Relaxed structures: ScInN2

Films of ScInN2 with (110) faces were cut to different thicknesses. Each has the bulk's composition, and bare surfaces. Indices refer to the conventional cell of the ordered crystal (P4/mmm). On the cubic axes of the simpler crystal in which Sc and In aren't told apart, (110) is of the type {100}. The in-plane lattice was held at the bulk's, and all atoms relaxed.

ScInN2 (P4/mmm), relaxed in WC (SIESTA):
{"group": "P4/mmm", "cell": {"a": 3.234, "c": 4.626}, "sites": [["In", "1d", 0.5, 0.5, 0.5], ["N", "1b", 0, 0, 0.5], ["N", "1c", 0.5, 0.5, 0], ["Sc", "1a", 0, 0, 0]]}

The (110) surface of ScInN2 (P4/mmm), 4.6 Å film, relaxed in r2SCAN (VASP):
8
Lattice="4.6238 0 0 0 4.5795 0 0 0 15.2767" pbc="T T F"
N 2.312 2.312 6.447
In 2.312 0.022 6.508
N 0 0.022 6.606
Sc 0 2.312 6.559
Sc 0 0.022 8.717
N 0 2.312 8.671
N 2.312 0.022 8.83
In 2.312 2.312 8.768

The (110) surface of ScInN2 (P4/mmm), 4.6 Å film, relaxed in WC (SIESTA):
8
Lattice="4.6258 0 0 0 4.5734 0 0 0 15.2767" pbc="T T F"
N 2.313 2.309 6.439
In 2.313 0.022 6.504
N 0 0.022 6.615
Sc 0 2.309 6.568
Sc 0 0.022 8.708
N 0 2.309 8.662
N 2.313 0.022 8.838
In 2.313 2.309 8.773

The (110) surface of ScInN2 (P4/mmm), 6.8 Å film, relaxed in r2SCAN (VASP):
12
Lattice="4.6238 0 0 0 4.5795 0 0 0 17.5534" pbc="T T F"
In 2.312 0.022 6.463
N 2.312 2.312 6.461
N 0 0.022 6.57
Sc 0 2.312 6.582
Sc 0 0.022 8.777
N 2.312 0.022 8.777
N 0 2.312 8.777
In 2.312 2.312 8.777
N 0 0.022 10.983
Sc 0 2.312 10.971
In 2.312 0.022 11.09
N 2.312 2.312 11.092

The (110) surface of ScInN2 (P4/mmm), 6.8 Å film, relaxed in WC (SIESTA):
12
Lattice="4.6258 0 0 0 4.5734 0 0 0 17.5534" pbc="T T F"
In 2.313 0.022 6.443
N 2.313 2.309 6.45
N 0 0.022 6.586
Sc 0 2.309 6.602
Sc 0 0.022 8.777
N 2.313 0.022 8.777
N 0 2.309 8.777
In 2.313 2.309 8.777
N 0 0.022 10.967
Sc 0 2.309 10.951
In 2.313 0.022 11.111
N 2.313 2.309 11.104

The (110) surface of ScInN2 (P4/mmm), 9.1 Å film, relaxed in r2SCAN (VASP):
16
Lattice="4.6238 0 0 0 4.5795 0 0 0 19.8301" pbc="T T F"
N 2.312 2.312 6.434
In 2.312 0.022 6.452
N 0 0.022 6.587
Sc 0 2.312 6.576
N 0 2.312 8.742
Sc 0 0.022 8.77
N 2.312 0.022 8.779
In 2.312 2.312 8.751
N 0 0.022 11.088
In 2.312 0.022 11.079
Sc 0 2.312 11.06
N 2.312 2.312 11.051
N 0 2.312 13.243
Sc 0 0.022 13.254
N 2.312 0.022 13.397
In 2.312 2.312 13.378

The (110) surface of ScInN2 (P4/mmm), 9.1 Å film, relaxed in WC (SIESTA):
16
Lattice="4.6258 0 0 0 4.5734 0 0 0 19.8301" pbc="T T F"
In 2.313 0.022 6.435
N 2.313 2.309 6.423
N 0 0.022 6.613
Sc 0 2.309 6.603
N 0 2.309 8.748
In 2.313 2.309 8.744
Sc 0 0.022 8.781
N 2.313 0.022 8.779
Sc 0 2.309 11.049
N 0 0.022 11.082
In 2.313 0.022 11.086
N 2.313 2.309 11.051
Sc 0 0.022 13.227
N 0 2.309 13.217
N 2.313 0.022 13.407
In 2.313 2.309 13.395
